Relaxed structures: GaAl4Sb5

Films of GaAl4Sb5 were cut with (010) or (100) faces. Each has the bulk's composition, and bare surfaces. Indices refer to the conventional cell of the ordered crystal (Imm2). On the cubic axes of the simpler crystal in which Al and Ga aren't told apart, (010) is of the type {110} and (100) is of the type {110}. The in-plane lattice was held at the bulk's, and all atoms relaxed.

The (010) surface of GaAl4Sb5 (Imm2), 10.9 Å film, relaxed in r2SCAN (VASP):
10
Lattice="4.3676 0 0 -0.0035 6.1696 0 0 0 21.7133" pbc="T T F"
Sb -0.001 1.462 6.236
Al 2.183 2.733 7.03
Al 0 0.167 8.597
Sb 2.181 4.78 8.696
Sb 4.366 1.649 10.857
Ga 2.182 3.203 10.857
Sb 2.181 4.78 13.018
Al 0 0.167 13.116
Al 2.183 2.733 14.684
Sb -0.001 1.462 15.477

The (010) surface of GaAl4Sb5 (Imm2), 10.9 Å film, relaxed in PBEsol (VASP):
10
Lattice="4.3586 0.0008 0 -0.0025 6.1465 0 0 0 21.7133" pbc="T T F"
Sb -0.001 1.444 6.236
Al 2.178 2.698 7.078
Al 0 0.181 8.603
Sb 2.177 4.774 8.707
Sb -0.001 1.655 10.857
Ga 2.178 3.201 10.857
Sb 2.177 4.774 13.006
Al 0 0.181 13.111
Al 2.178 2.698 14.635
Sb -0.001 1.444 15.477

The (100) surface of GaAl4Sb5 (Imm2), 8.7 Å film, relaxed in r2SCAN (VASP):
40
Lattice="6.1696 0 0 0 21.8386 0 0 0 19.5299" pbc="T T F"
Sb 4.688 0 6.215
Sb 4.66 4.368 6.2
Sb 4.652 8.75 6.209
Sb 4.652 13.088 6.209
Sb 4.66 17.471 6.2
Al 3.408 2.179 7.035
Al 3.412 6.554 7.047
Ga 3.389 10.919 7.043
Al 3.412 15.285 7.047
Al 3.408 19.659 7.035
Al 5.98 4.361 8.539
Al 5.989 8.737 8.543
Al 5.989 13.102 8.543
Al 5.98 17.477 8.539
Ga 6.004 0 8.552
Sb 1.381 2.181 8.737
Sb 1.376 6.546 8.737
Sb 1.383 10.919 8.748
Sb 1.376 15.292 8.737
Sb 1.381 19.657 8.737
Sb 4.468 0 10.782
Sb 4.461 4.373 10.793
Sb 4.466 8.738 10.793
Sb 4.466 13.101 10.793
Sb 4.461 17.466 10.793
Al 2.904 2.183 10.987
Al 2.895 6.558 10.991
Ga 2.919 10.919 10.978
Al 2.895 15.281 10.991
Al 2.904 19.656 10.987
Ga 0.304 0 12.487
Al 0.327 4.366 12.483
Al 0.324 8.74 12.495
Al 0.324 13.099 12.495
Al 0.327 17.473 12.483
Sb 1.568 2.169 13.321
Sb 1.576 6.552 13.33
Sb 1.603 10.919 13.314
Sb 1.576 15.287 13.33
Sb 1.568 19.67 13.321
